Relaxed structures: Rh2Cu

One point defect at a time was put into Rh2Cu: Cu vacancy; Rh vacancy; Cu-on-Rh antisite. The perfect cell has 27 atoms. Its lattice was held, and the atoms relaxed.

Rh2Cu (P-3m1), relaxed in r2SCAN+D3(BJ):
{"group": "P-3m1", "cell": {"a": 2.653, "c": 6.372}, "sites": [["Cu", "1a", 0, 0, 0], ["Rh", "2d", "1/3", "2/3", 0.6701]]}

A neutral Cu vacancy in Rh2Cu (P-3m1), 27-atom cell, relaxed in r2SCAN:
{"group": "R-3m", "cell": {"a": 7.996, "c": 19.222}, "sites": [["Cu", "6c", 0, 0, 0.3339], ["Cu", "18f", 0, 0.331, 0], ["Rh", "18h", 0.11, 0.2201, 0.1097], ["Rh", "18h", 0.1101, 0.555, 0.4431], ["Rh", "18h", 0.1101, 0.5551, 0.1103]]}

A neutral Cu vacancy in Rh2Cu (P-3m1), 27-atom cell, relaxed in PBEsol:
{"group": "R-3m", "cell": {"a": 7.953, "c": 19.145}, "sites": [["Cu", "6c", 0, 0, 0.3338], ["Cu", "18f", 0, 0.3309, 0], ["Rh", "18h", 0.1101, 0.2202, 0.1098], ["Rh", "18h", 0.1102, 0.5551, 0.1104], ["Rh", "18h", 0.1103, 0.5551, 0.4433]]}

A neutral Cu vacancy in Rh2Cu (P-3m1), 27-atom cell, relaxed in r2SCAN+D3(BJ):
{"group": "R-3m", "cell": {"a": 7.96, "c": 19.115}, "sites": [["Cu", "6c", 0, 0, 0.3339], ["Cu", "18f", 0, 0.3309, 0], ["Rh", "18h", 0.1099, 0.2198, 0.1093], ["Rh", "18h", 0.1101, 0.555, 0.1102], ["Rh", "18h", 0.1102, 0.5551, 0.443]]}

A neutral Rh vacancy in Rh2Cu (P-3m1), 27-atom cell, relaxed in r2SCAN:
{"group": "R3m", "cell": {"a": 7.996, "c": 19.222}, "sites": [["Cu", "9b", 0.1067, 0.5534, 0.2229], ["Cu", "9b", 0.109, 0.218, 0.2205], ["Cu", "9b", 0.1096, 0.5548, 0.555], ["Rh", "3a", 0, 0, 0.4479], ["Rh", "3a", 0, 0, 0.7779], ["Rh", "9b", 0.2156, 0.1078, 0.0012], ["Rh", "9b", 0.2214, 0.1107, 0.6658], ["Rh", "9b", 0.2216, 0.4431, 0.9992], ["Rh", "18c", 0.0016, 0.3311, 0.1114]]}

A neutral Rh vacancy in Rh2Cu (P-3m1), 27-atom cell, relaxed in PBEsol:
{"group": "R3m", "cell": {"a": 7.953, "c": 19.145}, "sites": [["Cu", "9b", 0.107, 0.5535, 0.2229], ["Cu", "9b", 0.109, 0.2181, 0.2205], ["Cu", "9b", 0.1098, 0.5549, 0.5551], ["Rh", "3a", 0, 0, 0.4475], ["Rh", "3a", 0, 0, 0.7779], ["Rh", "9b", 0.216, 0.108, 0.0013], ["Rh", "9b", 0.2216, 0.1108, 0.6658], ["Rh", "9b", 0.2216, 0.4433, 0.9992], ["Rh", "18c", 0.0013, 0.3313, 0.1113]]}

A neutral Rh vacancy in Rh2Cu (P-3m1), 27-atom cell, relaxed in r2SCAN+D3(BJ):
{"group": "R3m", "cell": {"a": 7.96, "c": 19.115}, "sites": [["Cu", "9b", 0.1066, 0.5533, 0.8896], ["Cu", "9b", 0.1086, 0.2171, 0.887], ["Cu", "9b", 0.1098, 0.5549, 0.2217], ["Rh", "3a", 0, 0, 0.1147], ["Rh", "3a", 0, 0, 0.4447], ["Rh", "9b", 0.2156, 0.1078, 0.6679], ["Rh", "9b", 0.2216, 0.1108, 0.3322], ["Rh", "9b", 0.2216, 0.4433, 0.6656], ["Rh", "18c", 0.0015, 0.3307, 0.7783]]}

A neutral Cu-on-Rh antisite in Rh2Cu (P-3m1), 27-atom cell, relaxed in r2SCAN:
{"group": "R3m", "cell": {"a": 7.996, "c": 19.222}, "sites": [["Cu", "3a", 0, 0, 0.1151], ["Cu", "9b", 0.1094, 0.5547, 0.2224], ["Cu", "9b", 0.1103, 0.5552, 0.555], ["Cu", "9b", 0.1105, 0.221, 0.2218], ["Rh", "3a", 0, 0, 0.4467], ["Rh", "3a", 0, 0, 0.7783], ["Rh", "9b", 0.2187, 0.1094, 0.999], ["Rh", "9b", 0.221, 0.1105, 0.6658], ["Rh", "9b", 0.2219, 0.4438, 0.9992], ["Rh", "18c", 0.0006, 0.3348, 0.7784]]}

A neutral Cu-on-Rh antisite in Rh2Cu (P-3m1), 27-atom cell, relaxed in PBEsol:
{"group": "R3m", "cell": {"a": 7.953, "c": 19.145}, "sites": [["Cu", "3a", 0, 0, 0.1148], ["Cu", "9b", 0.1094, 0.5547, 0.2225], ["Cu", "9b", 0.1104, 0.5552, 0.5551], ["Cu", "9b", 0.1105, 0.2211, 0.2218], ["Rh", "3a", 0, 0, 0.4466], ["Rh", "3a", 0, 0, 0.7783], ["Rh", "9b", 0.2191, 0.1095, 0.9991], ["Rh", "9b", 0.2212, 0.1106, 0.6659], ["Rh", "9b", 0.222, 0.444, 0.9993], ["Rh", "18c", 0.0004, 0.3345, 0.7783]]}

A neutral Cu-on-Rh antisite in Rh2Cu (P-3m1), 27-atom cell, relaxed in r2SCAN+D3(BJ):
{"group": "R3m", "cell": {"a": 7.96, "c": 19.115}, "sites": [["Cu", "3a", 0, 0, 0.7817], ["Cu", "9b", 0.1094, 0.5547, 0.8891], ["Cu", "9b", 0.1103, 0.2206, 0.8884], ["Cu", "9b", 0.1105, 0.5552, 0.2217], ["Rh", "3a", 0, 0, 0.1135], ["Rh", "3a", 0, 0, 0.4451], ["Rh", "9b", 0.2189, 0.1094, 0.6656], ["Rh", "9b", 0.2211, 0.1106, 0.3322], ["Rh", "9b", 0.2219, 0.4438, 0.6657], ["Rh", "18c", 0.0007, 0.3348, 0.4452]]}
